Relaxed structures: Pb5Zr3Ti2O15

Biaxial strain was applied to Pb5Zr3Ti2O15 in the (0001) plane. Positive strain is tensile. The atoms and the rest of the lattice relaxed, so that the only stress is the imposed one.

Pb5Zr3Ti2O15 (R3m), unstable to distortion according to a learned potential, relaxed in PBE (VASP):
{"group": "R3m", "cell": {"a": 5.812, "c": 36.316}, "sites": [["O", "9b", 0.0026, 0.5013, 0.8961], ["O", "9b", 0.1681, 0.3361, 0.8325], ["O", "9b", 0.1735, 0.347, 0.6307], ["O", "9b", 0.1741, 0.3481, 0.0332], ["O", "9b", 0.1759, 0.3517, 0.4356], ["Pb", "3a", 0, 0, 0.1159], ["Pb", "3a", 0, 0, 0.3152], ["Pb", "3a", 0, 0, 0.5099], ["Pb", "3a", 0, 0, 0.7182], ["Pb", "3a", 0, 0, 0.9113], ["Ti", "3a", 0, 0, 0.2056], ["Ti", "3a", 0, 0, 0.8082], ["Zr", "3a", 0, 0, 0.005], ["Zr", "3a", 0, 0, 0.4076], ["Zr", "3a", 0, 0, 0.6032]]}

Pb5Zr3Ti2O15 (R3m), -2.4% biaxial strain in the (0001) plane, relaxed in PBE (VASP):
{"group": "R3m", "cell": {"a": 5.673, "c": 36.948}, "sites": [["O", "9b", 0.0048, 0.5024, 0.5006], ["O", "9b", 0.0133, 0.5066, 0.7023], ["O", "9b", 0.0143, 0.5071, 0.2996], ["O", "9b", 0.0188, 0.5094, 0.8971], ["O", "9b", 0.1673, 0.3345, 0.4374], ["Pb", "3a", 0, 0, 0.0892], ["Pb", "3a", 0, 0, 0.2822], ["Pb", "3a", 0, 0, 0.4905], ["Pb", "3a", 0, 0, 0.685], ["Pb", "3a", 0, 0, 0.8846], ["Ti", "3a", 0, 0, 0.1922], ["Ti", "3a", 0, 0, 0.7954], ["Zr", "3a", 0, 0, 0.3975], ["Zr", "3a", 0, 0, 0.5925], ["Zr", "3a", 0, 0, 0.9954]]}

Pb5Zr3Ti2O15 (R3m), -1.2% biaxial strain in the (0001) plane, relaxed in PBE (VASP):
{"group": "R3m", "cell": {"a": 5.742, "c": 36.618}, "sites": [["O", "9b", 0.0039, 0.502, 0.5007], ["O", "9b", 0.0135, 0.5068, 0.7025], ["O", "9b", 0.0146, 0.5073, 0.2998], ["O", "9b", 0.0187, 0.5093, 0.8974], ["O", "9b", 0.1676, 0.3352, 0.4373], ["Pb", "3a", 0, 0, 0.0889], ["Pb", "3a", 0, 0, 0.282], ["Pb", "3a", 0, 0, 0.4903], ["Pb", "3a", 0, 0, 0.6849], ["Pb", "3a", 0, 0, 0.8844], ["Ti", "3a", 0, 0, 0.192], ["Ti", "3a", 0, 0, 0.7949], ["Zr", "3a", 0, 0, 0.3972], ["Zr", "3a", 0, 0, 0.5925], ["Zr", "3a", 0, 0, 0.9952]]}

Pb5Zr3Ti2O15 (R3m), +1.2% biaxial strain in the (0001) plane, relaxed in PBE (VASP):
{"group": "R3m", "cell": {"a": 5.882, "c": 36.036}, "sites": [["O", "9b", 0.0015, 0.5007, 0.5009], ["O", "9b", 0.0137, 0.5068, 0.7027], ["O", "9b", 0.0149, 0.5074, 0.3004], ["O", "9b", 0.0179, 0.5089, 0.898], ["O", "9b", 0.1684, 0.3369, 0.4372], ["Pb", "3a", 0, 0, 0.0885], ["Pb", "3a", 0, 0, 0.2816], ["Pb", "3a", 0, 0, 0.49], ["Pb", "3a", 0, 0, 0.6847], ["Pb", "3a", 0, 0, 0.8839], ["Ti", "3a", 0, 0, 0.1916], ["Ti", "3a", 0, 0, 0.7939], ["Zr", "3a", 0, 0, 0.3963], ["Zr", "3a", 0, 0, 0.5924], ["Zr", "3a", 0, 0, 0.9948]]}

Pb5Zr3Ti2O15 (R3m), +2.4% biaxial strain in the (0001) plane, relaxed in PBE (VASP):
{"group": "R3m", "cell": {"a": 5.952, "c": 35.786}, "sites": [["O", "9b", 0.0001, 0.5001, 0.4989], ["O", "9b", 0.0046, 0.5023, 0.8962], ["O", "9b", 0.1734, 0.3469, 0.6305], ["O", "9b", 0.1741, 0.3481, 0.0327], ["O", "9b", 0.1752, 0.3504, 0.435], ["Pb", "3a", 0, 0, 0.1164], ["Pb", "3a", 0, 0, 0.3153], ["Pb", "3a", 0, 0, 0.5102], ["Pb", "3a", 0, 0, 0.7186], ["Pb", "3a", 0, 0, 0.9117], ["Ti", "3a", 0, 0, 0.2068], ["Ti", "3a", 0, 0, 0.8087], ["Zr", "3a", 0, 0, 0.0054], ["Zr", "3a", 0, 0, 0.4076], ["Zr", "3a", 0, 0, 0.6041]]}

Pb5Zr3Ti2O15 (R3m), +2.4% biaxial strain in the (0001) plane, other dimensions held, relaxed in PBE (VASP):
{"group": "R3m", "cell": {"a": 5.952, "c": 36.316}, "sites": [["O", "9b", 0.0012, 0.5006, 0.4986], ["O", "9b", 0.0049, 0.5024, 0.896], ["O", "9b", 0.1732, 0.3464, 0.6302], ["O", "9b", 0.1737, 0.3474, 0.0324], ["O", "9b", 0.1746, 0.3492, 0.4346], ["Pb", "3a", 0, 0, 0.1171], ["Pb", "3a", 0, 0, 0.3163], ["Pb", "3a", 0, 0, 0.5109], ["Pb", "3a", 0, 0, 0.7194], ["Pb", "3a", 0, 0, 0.9127], ["Ti", "3a", 0, 0, 0.2069], ["Ti", "3a", 0, 0, 0.8087], ["Zr", "3a", 0, 0, 0.0054], ["Zr", "3a", 0, 0, 0.4076], ["Zr", "3a", 0, 0, 0.6042]]}
